Relaxed structures: Pt4S3Se4Te

Biaxial strain was applied to Pt4S3Se4Te in the (001) plane. Positive strain is tensile. Indices refer to the conventional cell of the ordered crystal (Pm). The atoms and the rest of the lattice relaxed, so that the only stress is the imposed one.

Pt4S3Se4Te (Pm), -1% biaxial strain in the (001) plane, relaxed in rev-vdW-DF2 (VASP):
{"group": "Pm", "cell": {"a": 7.268, "b": 3.644, "c": 9.645, "beta": 91.45}, "sites": [["Pt", "1a", 0.4493, 0, 0.7499], ["Pt", "1a", 0.5539, 0, 0.2509], ["Pt", "1b", 0.0547, 0.5, 0.2607], ["Pt", "1b", 0.933, 0.5, 0.7371], ["S", "1a", 0.0488, 0, 0.4118], ["S", "1b", 0.4489, 0.5, 0.903], ["S", "1b", 0.5548, 0.5, 0.4049], ["Se", "1a", 0.8333, 0, 0.583], ["Se", "1a", 0.9235, 0, 0.9042], ["Se", "1b", 0.3425, 0.5, 0.5934], ["Se", "1b", 0.6675, 0.5, 0.0994], ["Te", "1a", 0.19, 0, 0.1018]]}

Pt4S3Se4Te (Pm), +1% biaxial strain in the (001) plane, relaxed in rev-vdW-DF2 (VASP):
{"group": "Pm", "cell": {"a": 7.415, "b": 3.717, "c": 9.464, "beta": 91.53}, "sites": [["Pt", "1a", 0.4498, 0, 0.7485], ["Pt", "1a", 0.5535, 0, 0.2496], ["Pt", "1b", 0.0607, 0.5, 0.2627], ["Pt", "1b", 0.9275, 0.5, 0.739], ["S", "1a", 0.0468, 0, 0.4123], ["S", "1b", 0.4501, 0.5, 0.9015], ["S", "1b", 0.5545, 0.5, 0.4034], ["Se", "1a", 0.8316, 0, 0.5841], ["Se", "1a", 0.9241, 0, 0.9064], ["Se", "1b", 0.3464, 0.5, 0.5913], ["Se", "1b", 0.6632, 0.5, 0.0976], ["Te", "1a", 0.1918, 0, 0.1035]]}

Pt4S3Se4Te (Pm), +2% biaxial strain in the (001) plane, relaxed in rev-vdW-DF2 (VASP):
{"group": "Pm", "cell": {"a": 7.488, "b": 3.754, "c": 9.371, "beta": 91.54}, "sites": [["Pt", "1a", 0.4495, 0, 0.7478], ["Pt", "1a", 0.5536, 0, 0.249], ["Pt", "1b", 0.0635, 0.5, 0.2636], ["Pt", "1b", 0.9252, 0.5, 0.7399], ["S", "1a", 0.0453, 0, 0.4125], ["S", "1b", 0.451, 0.5, 0.9006], ["S", "1b", 0.5539, 0.5, 0.4027], ["Se", "1a", 0.8302, 0, 0.5848], ["Se", "1a", 0.9253, 0, 0.9075], ["Se", "1b", 0.3473, 0.5, 0.5903], ["Se", "1b", 0.6618, 0.5, 0.0968], ["Te", "1a", 0.1934, 0, 0.1044]]}

Pt4S3Se4Te (Pm), +2% biaxial strain in the (001) plane, other dimensions held, relaxed in rev-vdW-DF2 (VASP):
{"group": "Pm", "cell": {"a": 7.489, "b": 3.754, "c": 9.554, "beta": 91.52}, "sites": [["Pt", "1a", 0.4521, 0, 0.7486], ["Pt", "1a", 0.5498, 0, 0.2489], ["Pt", "1b", 0.0633, 0.5, 0.2649], ["Pt", "1b", 0.9274, 0.5, 0.7405], ["S", "1a", 0.054, 0, 0.4134], ["S", "1b", 0.4442, 0.5, 0.8999], ["S", "1b", 0.5589, 0.5, 0.4014], ["Se", "1a", 0.8407, 0, 0.5849], ["Se", "1a", 0.918, 0, 0.9061], ["Se", "1b", 0.3569, 0.5, 0.5913], ["Se", "1b", 0.6511, 0.5, 0.0962], ["Te", "1a", 0.1837, 0, 0.1039]]}
